Relaxed structures: CuCl

Films of CuCl with (110) faces were cut to different thicknesses. Each has the bulk's composition, and bare surfaces. The in-plane lattice was held at the bulk's, and all atoms relaxed.

The (110) surface of CuCl (F-43m), 7.7 Å film, relaxed in PBE (VASP) (doubtful: the cells may differ in a second way, such as a distortion that only some of them made, so their differences needn't come from the stated change):
8
Lattice="5.4261 0 0 0 3.8368 0 0 0 18.7704" pbc="T T F"
Cl 4.191 0 6.186
Cu 3.297 1.918 7.131
Cu 4.699 0 8.327
Cl 1.379 1.918 8.334
Cl 4.092 0 10.437
Cu 1.986 1.918 10.443
Cu 0.584 0 11.639
Cl 1.478 1.918 12.584

The (110) surface of CuCl (F-43m), 11.5 Å film, relaxed in PBE (VASP) (doubtful: the cells may differ in a second way, such as a distortion that only some of them made, so their differences needn't come from the stated change):
12
Lattice="5.4261 0 0 0 3.8368 0 0 0 22.6173" pbc="T T F"
Cl 4.088 0 5.799
Cu 3.153 1.918 6.705
Cu 4.62 0 7.966
Cl 1.25 1.918 7.969
Cu 3.138 1.918 9.255
Cl 4.099 0 10.135
Cl 1.386 1.918 12.483
Cu 0.425 0 13.363
Cl 3.963 0 14.648
Cu 1.907 1.918 14.652
Cu 0.44 0 15.912
Cl 1.375 1.918 16.819
